Relaxed structures: ZrMoN2

The amount of Hf in ZrMoN2 was varied, by putting it in place of one Zr atom in cells of 36 and 16 atoms. In each cell the atoms and the lattice relaxed.

ZrMoN2 (P-6m2), relaxed in AM05 (SIESTA):
{"group": "P-6m2", "cell": {"a": 2.986, "c": 5.567}, "sites": [["Mo", "1d", "1/3", "2/3", 0.5], ["N", "2i", "2/3", "1/3", 0.2694], ["Zr", "1a", 0, 0, 0]]}

Hf substituting for Zr in ZrMoN2 (P-6m2), 11.1% Hf, relaxed in r2SCAN (VASP):
{"group": "R3m", "cell": {"a": 8.949, "c": 17.054}, "sites": [["Hf", "3a", 0, 0, 0.6669], ["Mo", "9b", 0.222, 0.4441, 0.5004], ["Mo", "9b", 0.2221, 0.4441, 0.8329], ["Mo", "9b", 0.2222, 0.1111, 0.5], ["N", "9b", 0.1096, 0.2192, 0.7576], ["N", "9b", 0.1096, 0.2193, 0.576], ["N", "9b", 0.1108, 0.5554, 0.5749], ["N", "9b", 0.1108, 0.5554, 0.0919], ["N", "9b", 0.1111, 0.2221, 0.2414], ["N", "9b", 0.1111, 0.5556, 0.7581], ["Zr", "3a", 0, 0, 0.3333], ["Zr", "3a", 0, 0, 0.9998], ["Zr", "18c", 0.0002, 0.3333, 0.3333]]}

Hf substituting for Zr in ZrMoN2 (P-6m2), 11.1% Hf, relaxed in PBEsol (VASP):
{"group": "R3m", "cell": {"a": 8.943, "c": 16.676}, "sites": [["Hf", "3a", 0, 0, 0.0003], ["Mo", "9b", 0.2219, 0.4438, 0.8339], ["Mo", "9b", 0.2221, 0.4441, 0.1662], ["Mo", "9b", 0.2222, 0.4444, 0.4999], ["N", "9b", 0.1095, 0.2191, 0.9107], ["N", "9b", 0.1096, 0.2193, 0.0895], ["N", "9b", 0.1107, 0.5553, 0.9097], ["N", "9b", 0.1108, 0.5554, 0.4238], ["N", "9b", 0.1111, 0.2222, 0.4234], ["N", "9b", 0.1111, 0.5555, 0.2429], ["Zr", "3a", 0, 0, 0.3331], ["Zr", "3a", 0, 0, 0.6666], ["Zr", "18c", 0, 0.3335, 0.3333]]}

Hf substituting for Zr in ZrMoN2 (P-6m2), 25% Hf, relaxed in r2SCAN (VASP):
{"group": "P-6m2", "cell": {"a": 5.969, "c": 5.662}, "sites": [["Hf", "1e", "2/3", "1/3", 0], ["Mo", "1d", "1/3", "2/3", 0.5], ["Mo", "3k", 0.3329, 0.1665, 0.5], ["N", "2g", 0, 0, 0.2741], ["N", "6n", 0.5019, 0.0038, 0.2718], ["Zr", "3j", 0.1665, 0.3331, 0]]}

Hf substituting for Zr in ZrMoN2 (P-6m2), 25% Hf, relaxed in PBEsol (VASP):
{"group": "P-6m2", "cell": {"a": 5.957, "c": 5.555}, "sites": [["Hf", "1e", "2/3", "1/3", 0], ["Mo", "1d", "1/3", "2/3", 0.5], ["Mo", "3k", 0.3323, 0.1661, 0.5], ["N", "2g", 0, 0, 0.2705], ["N", "6n", 0.5018, 0.0036, 0.2685], ["Zr", "3j", 0.1666, 0.3331, 0]]}

Hf substituting for Zr in ZrMoN2 (P-6m2), 25% Hf, relaxed in AM05 (SIESTA):
{"group": "P-6m2", "cell": {"a": 5.97, "c": 5.549}, "sites": [["Hf", "1e", "2/3", "1/3", 0], ["Mo", "1d", "1/3", "2/3", 0.5], ["Mo", "3k", 0.3321, 0.1661, 0.5], ["N", "2g", 0, 0, 0.2688], ["N", "6n", 0.5018, 0.0035, 0.2669], ["Zr", "3j", 0.1666, 0.3332, 0]]}
